In2Ga2Al3Sb7 (I-4m2)

This crystal was built from In2Ga2Al3P7 (I-4m2; itself made from AlP by substitution) by replacing P by Sb.

Method
VASP relaxed the cell in PBEsol, with PBE PAW potentials (Al, Ga_d, In_d, Sb), a 450 eV cutoff, Gaussian smearing of 0.02 eV. That geometry also served for the hybrid PBE0 (VASP). A copy was also relaxed with the machine-learned potential PET-OMAD-S and r2SCAN (VASP).

Computing times, on virtual CPUs of a shared server
Method | k-points | One run
PBEsol (VASP) | 6×6×6 | 4.3 min on 2 CPUs
r2SCAN (VASP) | 6×6×6 | 14 min on 16 CPUs
PBE0 (VASP) | 3×3×3 | 3.7 min on 12 CPUs
PET-OMAD-S | n/a | under 1 s on 1 CPU
One run is the wall time to compute the 14-atom cell from scratch, at fixed geometry with those k-points, plus any analysis of its bands, orbitals and charges, which differs between methods.

Structure
Tetragonal, I-4m2 (No. 119), with a = 4.424 Å, c = 43.683 Å
Al 4e (0, 0, 0.3531), 2b (0, 0, 1/2)
Sb 2c (0, 1/2, 1/4), 4f (1/2, 0, 0.1816), 4f (0, 1/2, 0.1125), 4f (1/2, 0, 0.0344)
Ga 4e (0, 0, 0.2159)
In 4e (0, 0, 0.0735)

Al has 4 Sb at 2.67 to 2.68 Å; In has 4 Sb at 2.79 Å; Ga has 4 Sb at 2.67 Å.

Properties
Property | PBEsol | PBE0 | PET-OMAD-S | r2SCAN
Band gap (eV) | 0.40 | 1.64 | n/a | 0.81
Formation energy (eV/atom) | −0.092 | n/a | −0.099 | −0.234
Volume per atom (Å³) | 30.54 | n/a | 30.41 | 30.88
Bulk modulus (GPa) | n/a | n/a | 46 | n/a
Harmonic-mean electron mass (m_e) | 0.032 | n/a | n/a | 0.059
Harmonic-mean hole mass (m_e) | 0.07 | n/a | n/a | 0.12

In PBEsol the gap is direct; the valence edge is mainly Sb p.

Stability
At 0 K, PET-OMAD-S finds no imaginary vibration in a supercell of 56 atoms.